Rb2Fe3ZnF12 (C2/m)

The starting structure is that of Cs2LiV3F12 (R-3m), with V replaced by Fe, Li replaced by Zn, and Cs replaced by Rb.

VASP relaxed the atoms and the lattice in PBE+U, with PBE PAW potentials (F, Fe_pv, Zn, Rb_sv), a 520 eV cutoff, Gaussian smearing of 0.05 eV, U = 5.3 eV on Fe d and 4×4×4 k-points along the computed cell's own vectors. r2SCAN was run once at that geometry, with no U, from the same starting spins. The spins are collinear and spin–orbit coupling is left out, so no moment has an orbital part. An atom's moment is the part within a sphere round it, so the atoms' moments needn't add up to the cell's. In a test, such moments on V to Ni lay typically 0.2 to 0.4 μB from measured ordered moments. In a test, a search of spin orders like the one below ended with antiparallel spins for three in four known antiferromagnets, and with parallel ones for seven in eight ferromagnets.

Computing times, on virtual CPUs of a shared Intel Xeon server
Method | k-points | Work | Runs | Total CPU time
PBE+U (VASP) | 4×4×4 | 1 cell of 18 atoms, relaxed | 9 | 11 h
r2SCAN (VASP) | 4×4×4 | 1 cell of 18 atoms, fixed geometry | 1 | 3.4 h
A total includes any relaxation, mostly from another method's geometry, and further runs for band edges, spin states, other properties or references, whose cells and meshes can differ.

A machine-learned potential finds that the relaxed structure, once disturbed, distorts and gains about 13 meV per atom or more. In a metal, r2SCAN tends to overstate moments. The PBE+U formation energy is against the pure elements, each relaxed by the same method but with no U on Fe. It includes the fitted corrections of Wang et al. (2021) that the Materials Project uses: −0.462 eV for each F and −2.256 eV for each Fe. In a test on known compounds, such values lay typically 0.05 eV per atom from measured enthalpies, and over 0.18 in one case of ten. It doesn't show whether the crystal is stable against other compounds.

The crystal is monoclinic, C2/m (No. 12), with a = 12.784 Å, b = 7.475 Å, c = 7.463 Å, β = 124.5°. These and the sites are of the conventional cell, and the computed one has 18 atoms.

Element | Site | Position | Spin moment in PBE+U (μB) | Spin moment in r2SCAN (μB)
F | 8j | 0.1210, 0.1893, 0.6785 | −0.04 | −0.03
F | 8j | 0.1277, 0.2004, 0.0761 | 0.05 | 0.07
F | 4i | 0.0718, 0, 0.3299 | −0.08 | −0.09
F | 4i | 0.3195, 0, 0.0700 | 0.09 | 0.12
Fe | 4e | 1/4, 1/4, 0 | 4.14 | 4.07
Fe | 2c | 0, 0, 1/2 | −4.42 | −4.20
Zn | 2a | 0, 0, 0 | 0.00 | 0.00
Rb | 4i | 0.6255, 0, 0.3561 | 0.00 | 0.00

Property | Method and value
Net spin moment of the 18-atom cell | PBE+U gives 4.00 μB, r2SCAN gives 4.25 μB
Formation energy | PBE+U gives −2.760 eV/atom
Volume | PBE+U gives 16.33 Å³ per atom

In PBE+U the state given has antiparallel spins that don't cancel, and no gap or one of under 0.1 eV. Its spins started with sizes of 5 μB on Fe. The crystal was first relaxed from a start with parallel spins, and one other pattern of signs was then tried at that geometry. That lay 27 meV per atom of Fe below the first state, so it was relaxed in its turn and is the one given. The first had parallel spins, with a net moment of 14.00 μB for this cell. An order that wasn't tried may lie lower. The relaxation kept the symmetry of the atoms and their starting spins. Any distortions of under 0.02 Å were then averaged out. The crystal started in the space group R-3m and ended in C2/m. That change may belong to this one state at 0 K, and need not be seen in a sample.